Relaxed structures: BaHfAsPO8

Biaxial strain was applied to BaHfAsPO8 in the (100) plane. Positive strain is tensile. Indices refer to the conventional cell of the ordered crystal (Cm). The atoms and the rest of the lattice relaxed, so that the only stress is the imposed one.

BaHfAsPO8 (Cm), +0.8% biaxial strain in the (100) plane, relaxed in HSE06 (VASP):
{"group": "Cm", "cell": {"a": 8.594, "b": 5.473, "c": 7.996, "beta": 92.39}, "sites": [["As", "2a", 0.3619, 0, 0.716], ["Ba", "2a", 0.4951, 0.5, 0.0061], ["Hf", "2a", 0.4995, 0.5, 0.4957], ["O", "2a", 0.1826, 0.5, 0.1043], ["O", "2a", 0.2282, 0, 0.5575], ["O", "2a", 0.2762, 0.5, 0.4091], ["O", "2a", 0.2984, 0, 0.9096], ["O", "4b", 0.0382, 0.2693, 0.3183], ["O", "4b", 0.4725, 0.2536, 0.6907], ["P", "2a", 0.1366, 0.5, 0.2839]]}

BaHfAsPO8 (Cm), +0.8% biaxial strain in the (100) plane, relaxed in PBEsol (VASP):
{"group": "Cm", "cell": {"a": 8.5, "b": 5.486, "c": 7.919, "beta": 92.84}, "sites": [["As", "2a", 0.3651, 0, 0.7175], ["Ba", "2a", 0.4941, 0.5, 0.0061], ["Hf", "2a", 0.4994, 0.5, 0.4961], ["O", "2a", 0.1824, 0.5, 0.1005], ["O", "2a", 0.2335, 0, 0.5495], ["O", "2a", 0.2719, 0.5, 0.4149], ["O", "2a", 0.2986, 0, 0.9138], ["O", "4b", 0.0318, 0.2676, 0.3148], ["O", "4b", 0.4794, 0.2558, 0.6949], ["P", "2a", 0.1326, 0.5, 0.2822]]}

BaHfAsPO8 (Cm), +0.8% biaxial strain in the (100) plane, relaxed in r2SCAN (VASP):
{"group": "Cm", "cell": {"a": 8.489, "b": 5.481, "c": 7.976, "beta": 93.24}, "sites": [["As", "2a", 0.3667, 0, 0.7154], ["Ba", "2a", 0.4945, 0.5, 0.006], ["Hf", "2a", 0.4993, 0.5, 0.4958], ["O", "2a", 0.1803, 0.5, 0.1055], ["O", "2a", 0.2338, 0, 0.5508], ["O", "2a", 0.2704, 0.5, 0.4156], ["O", "2a", 0.3019, 0, 0.9091], ["O", "4b", 0.0311, 0.269, 0.3162], ["O", "4b", 0.4798, 0.2539, 0.6924], ["P", "2a", 0.1313, 0.5, 0.2845]]}

BaHfAsPO8 (Cm), +1.6% biaxial strain in the (100) plane, relaxed in HSE06 (VASP):
{"group": "Cm", "cell": {"a": 8.543, "b": 5.517, "c": 8.059, "beta": 92.11}, "sites": [["As", "2a", 0.3628, 0, 0.7138], ["Ba", "2a", 0.4947, 0.5, 0.0056], ["Hf", "2a", 0.4997, 0.5, 0.4955], ["O", "2a", 0.184, 0.5, 0.108], ["O", "2a", 0.2294, 0, 0.5561], ["O", "2a", 0.2753, 0.5, 0.411], ["O", "2a", 0.2976, 0, 0.9059], ["O", "4b", 0.0375, 0.27, 0.3197], ["O", "4b", 0.4728, 0.2536, 0.6893], ["P", "2a", 0.1359, 0.5, 0.2861]]}

BaHfAsPO8 (Cm), +1.6% biaxial strain in the (100) plane, relaxed in PBEsol (VASP):
{"group": "Cm", "cell": {"a": 8.447, "b": 5.529, "c": 7.982, "beta": 92.58}, "sites": [["As", "2a", 0.3663, 0, 0.7154], ["Ba", "2a", 0.494, 0.5, 0.0055], ["Hf", "2a", 0.4995, 0.5, 0.4958], ["O", "2a", 0.1836, 0.5, 0.1044], ["O", "2a", 0.2348, 0, 0.5483], ["O", "2a", 0.2707, 0.5, 0.417], ["O", "2a", 0.2982, 0, 0.9102], ["O", "4b", 0.0308, 0.2681, 0.3161], ["O", "4b", 0.4798, 0.2561, 0.6934], ["P", "2a", 0.1318, 0.5, 0.2844]]}

BaHfAsPO8 (Cm), +1.6% biaxial strain in the (100) plane, relaxed in r2SCAN (VASP):
{"group": "Cm", "cell": {"a": 8.436, "b": 5.525, "c": 8.039, "beta": 93.01}, "sites": [["As", "2a", 0.3679, 0, 0.7133], ["Ba", "2a", 0.4945, 0.5, 0.0056], ["Hf", "2a", 0.4994, 0.5, 0.4956], ["O", "2a", 0.1814, 0.5, 0.1092], ["O", "2a", 0.235, 0, 0.5496], ["O", "2a", 0.2692, 0.5, 0.4177], ["O", "2a", 0.3016, 0, 0.9055], ["O", "4b", 0.0301, 0.2695, 0.3174], ["O", "4b", 0.4803, 0.254, 0.691], ["P", "2a", 0.1303, 0.5, 0.2867]]}

BaHfAsPO8 (Cm), +2.4% biaxial strain in the (100) plane, relaxed in HSE06 (VASP):
{"group": "Cm", "cell": {"a": 8.499, "b": 5.56, "c": 8.123, "beta": 91.77}, "sites": [["As", "2a", 0.3635, 0, 0.7117], ["Ba", "2a", 0.4941, 0.5, 0.0049], ["Hf", "2a", 0.4999, 0.5, 0.4954], ["O", "2a", 0.1853, 0.5, 0.1116], ["O", "2a", 0.2304, 0, 0.555], ["O", "2a", 0.2747, 0.5, 0.4126], ["O", "2a", 0.2967, 0, 0.9023], ["O", "4b", 0.037, 0.2707, 0.3213], ["O", "4b", 0.4729, 0.2535, 0.6877], ["P", "2a", 0.1355, 0.5, 0.2883]]}

BaHfAsPO8 (Cm), +2.4% biaxial strain in the (100) plane, relaxed in PBEsol (VASP):
{"group": "Cm", "cell": {"a": 8.402, "b": 5.573, "c": 8.045, "beta": 92.26}, "sites": [["As", "2a", 0.3671, 0, 0.7133], ["Ba", "2a", 0.4936, 0.5, 0.0048], ["Hf", "2a", 0.4997, 0.5, 0.4956], ["O", "2a", 0.1849, 0.5, 0.108], ["O", "2a", 0.2358, 0, 0.5473], ["O", "2a", 0.2698, 0.5, 0.4185], ["O", "2a", 0.2976, 0, 0.9067], ["O", "4b", 0.0303, 0.2687, 0.3176], ["O", "4b", 0.4798, 0.2562, 0.6919], ["P", "2a", 0.1312, 0.5, 0.2866]]}

BaHfAsPO8 (Cm), +2.4% biaxial strain in the (100) plane, relaxed in r2SCAN (VASP):
{"group": "Cm", "cell": {"a": 8.389, "b": 5.568, "c": 8.102, "beta": 92.72}, "sites": [["As", "2a", 0.3688, 0, 0.7113], ["Ba", "2a", 0.4943, 0.5, 0.0051], ["Hf", "2a", 0.4995, 0.5, 0.4955], ["O", "2a", 0.1824, 0.5, 0.1127], ["O", "2a", 0.236, 0, 0.5487], ["O", "2a", 0.2683, 0.5, 0.4191], ["O", "2a", 0.3011, 0, 0.9022], ["O", "4b", 0.0295, 0.2701, 0.3189], ["O", "4b", 0.4804, 0.254, 0.6895], ["P", "2a", 0.1297, 0.5, 0.2887]]}

BaHfAsPO8 (Cm), +2.4% biaxial strain in the (100) plane, other dimensions held, relaxed in HSE06 (VASP):
{"group": "Cm", "cell": {"a": 8.651, "b": 5.56, "c": 8.122, "beta": 92.69}, "sites": [["As", "2a", 0.3624, 0, 0.7124], ["Ba", "2a", 0.4983, 0.5, 0.0048], ["Hf", "2a", 0.4995, 0.5, 0.4953], ["O", "2a", 0.1804, 0.5, 0.1101], ["O", "2a", 0.2259, 0, 0.5589], ["O", "2a", 0.2777, 0.5, 0.4087], ["O", "2a", 0.2997, 0, 0.9033], ["O", "4b", 0.0398, 0.271, 0.3226], ["O", "4b", 0.47, 0.253, 0.6868], ["P", "2a", 0.1363, 0.5, 0.2876]]}

BaHfAsPO8 (Cm), +2.4% biaxial strain in the (100) plane, other dimensions held, relaxed in PBEsol (VASP):
{"group": "Cm", "cell": {"a": 8.561, "b": 5.573, "c": 8.045, "beta": 93.11}, "sites": [["As", "2a", 0.3655, 0, 0.7142], ["Ba", "2a", 0.4961, 0.5, 0.0049], ["Hf", "2a", 0.4995, 0.5, 0.4956], ["O", "2a", 0.181, 0.5, 0.1062], ["O", "2a", 0.2311, 0, 0.5513], ["O", "2a", 0.2738, 0.5, 0.4142], ["O", "2a", 0.2995, 0, 0.9077], ["O", "4b", 0.0339, 0.2692, 0.3189], ["O", "4b", 0.4765, 0.2557, 0.6913], ["P", "2a", 0.1327, 0.5, 0.2856]]}

BaHfAsPO8 (Cm), +2.4% biaxial strain in the (100) plane, other dimensions held, relaxed in r2SCAN (VASP):
{"group": "Cm", "cell": {"a": 8.548, "b": 5.568, "c": 8.102, "beta": 93.49}, "sites": [["As", "2a", 0.3672, 0, 0.7121], ["Ba", "2a", 0.4966, 0.5, 0.0051], ["Hf", "2a", 0.4994, 0.5, 0.4955], ["O", "2a", 0.1785, 0.5, 0.1109], ["O", "2a", 0.2315, 0, 0.5525], ["O", "2a", 0.2723, 0.5, 0.4148], ["O", "2a", 0.3029, 0, 0.9031], ["O", "4b", 0.0331, 0.2706, 0.3203], ["O", "4b", 0.477, 0.2535, 0.6888], ["P", "2a", 0.1313, 0.5, 0.2879]]}
